Relaxed structures: SnGe2

In SnGe2, one Ge atom in 24 (site 6 of 8) was replaced by As or Sb. All runs used one cell of 36 atoms, in which the atoms and the lattice relaxed.

SnGe2 (Cm), relaxed in LDA (CP2K):
{"group": "Cm", "cell": {"a": 15.467, "b": 4.129, "c": 9.884, "beta": 105.9}, "sites": [["Ge", "2a", 0.0272, 0, 0.6455], ["Ge", "2a", 0.2127, 0.5, 0.9641], ["Ge", "2a", 0.2514, 0, 0.4298], ["Ge", "2a", 0.2634, 0.5, 0.5716], ["Ge", "2a", 0.3012, 0, 0.0341], ["Ge", "2a", 0.3593, 0, 0.2906], ["Ge", "2a", 0.4041, 0.5, 0.7601], ["Ge", "2a", 0.4169, 0, 0.9033], ["Sn", "2a", 0.0785, 0.5, 0.0743], ["Sn", "2a", 0.0948, 0, 0.2537], ["Sn", "2a", 0.1332, 0.5, 0.6973], ["Sn", "2a", 0.4573, 0.5, 0.3754]]}

As substituting for Ge (site 6 of 8) in SnGe2 (Cm), 1 in 24, relaxed in r2SCAN (our DFT code):
36
Lattice="2.7624 0 -9.657 -7.8529 -6.3651 -0.005 -7.8529 6.3651 -0.005" pbc="T T T"
Ge -0.711 -2.122 -9.317
Ge -8.549 -0.008 -9.323
Ge -0.696 2.13 -9.318
Ge -4.057 -4.321 -8.73
Ge -4.057 0.078 -8.73
Ge -4.057 4.243 -8.728
As -4.234 -2.122 -7.374
Ge -12.093 -0.034 -7.348
Ge -4.24 2.156 -7.343
Sn -7.994 -4.254 -6.749
Sn -7.994 0.011 -6.749
Sn -8.012 4.243 -6.75
Ge -6.496 -2.122 -6.217
Ge 1.364 -0.009 -6.234
Ge -6.489 2.131 -6.239
Ge -2.545 -2.122 -5.487
Ge -10.4 -0.017 -5.525
Ge -2.547 2.139 -5.52
Ge -10.612 -2.122 -4.164
Ge -2.78 0.021 -4.171
Ge -10.633 2.101 -4.176
Sn -6.103 -2.122 -3.608
Sn -13.993 -0.009 -3.63
Sn -6.14 2.13 -3.625
Ge -4.842 -4.261 -2.802
Ge -4.842 0.018 -2.802
Ge -4.836 4.243 -2.809
Sn -8.634 -2.122 -2.46
Sn -0.804 -0.012 -2.454
Sn -8.657 2.134 -2.459
Sn -8.893 -4.245 -0.732
Sn -8.893 0.001 -0.732
Sn -8.901 4.243 -0.715
Ge -12.496 -2.122 -0.336
Ge -4.632 0.011 -0.323
Ge -12.485 2.11 -0.328

As substituting for Ge (site 6 of 8) in SnGe2 (Cm), 1 in 24, relaxed in PBEsol (our DFT code):
36
Lattice="2.7499 0 -9.633 -7.8324 -6.3484 -0.0093 -7.8324 6.3484 -0.0093" pbc="T T T"
Ge -0.718 -2.116 -9.282
Ge -8.541 -0.009 -9.297
Ge -0.709 2.125 -9.287
Ge -4.056 -4.301 -8.721
Ge -4.056 0.068 -8.721
Ge -4.053 4.232 -8.713
As -4.216 -2.116 -7.366
Ge -12.057 -0.029 -7.344
Ge -4.224 2.146 -7.335
Sn -7.976 -4.244 -6.729
Sn -7.976 0.011 -6.729
Sn -7.997 4.232 -6.723
Ge -6.474 -2.116 -6.218
Ge 1.364 -0.009 -6.226
Ge -6.468 2.125 -6.235
Ge -2.545 -2.116 -5.469
Ge -10.377 -0.017 -5.516
Ge -2.544 2.133 -5.506
Ge -10.591 -2.116 -4.163
Ge -2.779 0.022 -4.162
Ge -10.612 2.094 -4.172
Sn -6.079 -2.116 -3.613
Sn -13.954 -0.009 -3.636
Sn -6.121 2.125 -3.626
Ge -4.832 -4.251 -2.789
Ge -4.832 0.019 -2.789
Ge -4.826 4.232 -2.799
Sn -8.609 -2.116 -2.472
Sn -0.801 -0.015 -2.453
Sn -8.634 2.131 -2.463
Sn -8.879 -4.231 -0.737
Sn -8.879 -0.001 -0.737
Sn -8.883 4.232 -0.713
Ge -12.464 -2.116 -0.339
Ge -4.617 0.008 -0.319
Ge -12.45 2.108 -0.328

As substituting for Ge (site 6 of 8) in SnGe2 (Cm), 1 in 24, relaxed in LDA (CP2K):
36
Lattice="2.7171 0 -9.4855 -7.7139 -6.2532 -0.002 -7.7139 6.2532 -0.002" pbc="T T T"
Ge -8.389 -0.009 -9.153
Ge -0.675 2.093 -9.151
Ge -0.691 -2.084 -9.147
Ge -3.985 -4.245 -8.582
Ge -3.985 0.076 -8.582
Ge -3.984 4.169 -8.574
As -4.157 -2.084 -7.242
Ge -11.879 -0.032 -7.21
Ge -4.165 2.116 -7.208
Sn -7.853 -4.18 -6.627
Sn -7.853 0.011 -6.627
Sn -7.868 4.169 -6.624
Ge -6.39 -2.084 -6.1
Ge 1.336 -0.008 -6.119
Ge -6.378 2.093 -6.121
Ge -2.489 -2.084 -5.383
Ge -10.209 -0.016 -5.422
Ge -2.495 2.101 -5.42
Ge -10.417 -2.084 -4.084
Ge -2.724 0.022 -4.091
Ge -10.438 2.062 -4.093
Sn -13.75 -0.008 -3.555
Sn -6.037 2.093 -3.553
Sn -5.999 -2.084 -3.538
Ge -4.759 -4.186 -2.752
Ge -4.759 0.018 -2.752
Ge -4.752 4.169 -2.761
Sn -8.474 -2.084 -2.408
Sn -0.783 -0.014 -2.401
Sn -8.497 2.099 -2.403
Sn -8.736 -4.169 -0.729
Sn -8.736 0.001 -0.729
Sn -8.743 4.169 -0.707
Ge -12.274 -2.084 -0.325
Ge -4.547 0.01 -0.316
Ge -12.261 2.074 -0.318

Sb substituting for Ge (site 6 of 8) in SnGe2 (Cm), 1 in 24, relaxed in r2SCAN (our DFT code):
36
Lattice="2.7708 0 -9.6886 -7.883 -6.3945 -0.0068 -7.883 6.3945 -0.0068" pbc="T T T"
Ge -8.582 -0.014 -9.357
Ge -0.726 -2.132 -9.346
Ge -0.699 2.145 -9.35
Ge -4.061 -4.429 -8.84
Ge -4.061 0.166 -8.84
Ge -4.076 4.263 -8.756
Sb -4.26 -2.132 -7.406
Ge -12.143 -0.048 -7.371
Ge -4.26 2.18 -7.364
Sn -8.063 -4.299 -6.77
Sn -8.063 0.036 -6.77
Sn -8.013 4.263 -6.776
Ge 1.371 -0.003 -6.254
Ge -6.512 2.134 -6.26
Ge -6.652 -2.132 -6.179
Ge -10.455 -0.006 -5.538
Ge -2.572 2.137 -5.531
Ge -2.465 -2.132 -5.423
Ge -10.649 -2.132 -4.185
Ge -2.776 0.026 -4.168
Ge -10.659 2.105 -4.175
Sn -6.14 -2.132 -3.59
Sn -14.039 -0.01 -3.646
Sn -6.156 2.142 -3.639
Ge -4.855 -4.28 -2.824
Ge -4.855 0.017 -2.824
Ge -4.849 4.263 -2.821
Sn -8.676 -2.132 -2.456
Sn -0.798 -0.013 -2.459
Sn -8.682 2.144 -2.465
Sn -8.941 -4.275 -0.751
Sn -8.941 0.012 -0.751
Sn -8.939 4.263 -0.718
Ge -12.506 2.108 -0.352
Ge -12.541 -2.132 -0.338
Ge -4.623 0.024 -0.345

Sb substituting for Ge (site 6 of 8) in SnGe2 (Cm), 1 in 24, relaxed in PBEsol (our DFT code):
36
Lattice="2.7586 0 -9.6662 -7.8626 -6.3758 -0.0109 -7.8626 6.3758 -0.0109" pbc="T T T"
Ge -0.737 -2.125 -9.313
Ge -8.574 -0.015 -9.331
Ge -0.711 2.141 -9.32
Ge -4.059 -4.413 -8.833
Ge -4.059 0.163 -8.833
Ge -4.074 4.251 -8.743
Sb -4.24 -2.125 -7.399
Ge -12.108 -0.045 -7.367
Ge -4.245 2.171 -7.356
Sn -8.045 -4.287 -6.752
Sn -8.045 0.036 -6.752
Sn -7.996 4.251 -6.755
Ge -6.493 2.127 -6.257
Ge -6.63 -2.125 -6.177
Ge 1.37 -0.002 -6.246
Ge -10.432 -0.006 -5.53
Ge -2.57 2.131 -5.519
Ge -2.462 -2.125 -5.406
Ge -10.626 -2.125 -4.184
Ge -2.773 0.028 -4.16
Ge -10.635 2.097 -4.171
Sn -14.001 -0.011 -3.651
Sn -6.115 -2.125 -3.594
Sn -6.138 2.137 -3.64
Ge -4.844 -4.27 -2.814
Ge -4.844 0.019 -2.814
Ge -4.837 4.251 -2.813
Sn -8.649 -2.125 -2.467
Sn -0.796 -0.014 -2.455
Sn -8.658 2.139 -2.466
Sn -8.928 -4.257 -0.755
Sn -8.928 0.007 -0.755
Sn -8.925 4.251 -0.716
Ge -12.471 2.104 -0.355
Ge -12.512 -2.125 -0.342
Ge -4.609 0.021 -0.344

Sb substituting for Ge (site 6 of 8) in SnGe2 (Cm), 1 in 24, relaxed in LDA (CP2K):
36
Lattice="2.7256 0 -9.5194 -7.7437 -6.2801 -0.0036 -7.7437 6.2801 -0.0036" pbc="T T T"
Ge -0.704 -2.093 -9.18
Ge -8.421 -0.015 -9.189
Ge -0.677 2.108 -9.185
Ge -3.988 -4.354 -8.693
Ge -3.988 0.167 -8.693
Ge -4.004 4.187 -8.604
Sb -4.183 -2.093 -7.274
Ge -11.928 -0.047 -7.235
Ge -4.185 2.14 -7.232
Sn -7.869 4.187 -6.654
Sn -7.921 -4.222 -6.65
Sn -7.921 0.036 -6.65
Ge -6.545 -2.093 -6.061
Ge 1.343 -0.002 -6.14
Ge -6.4 2.095 -6.143
Ge -10.264 -0.005 -5.438
Ge -2.52 2.099 -5.434
Ge -2.409 -2.093 -5.322
Ge -10.452 -2.093 -4.104
Ge -2.719 0.027 -4.089
Ge -10.463 2.066 -4.093
Sn -13.797 -0.01 -3.571
Sn -6.053 2.104 -3.567
Sn -6.035 -2.093 -3.521
Ge -4.771 -4.204 -2.776
Ge -4.771 0.017 -2.776
Ge -4.764 4.187 -2.773
Sn -8.514 -2.093 -2.403
Sn -0.779 -0.011 -2.406
Sn -8.522 2.105 -2.409
Sn -8.782 -4.196 -0.746
Sn -8.782 0.009 -0.746
Sn -8.78 4.187 -0.713
Ge -12.32 -2.093 -0.328
Ge -4.538 0.022 -0.34
Ge -12.282 2.071 -0.344
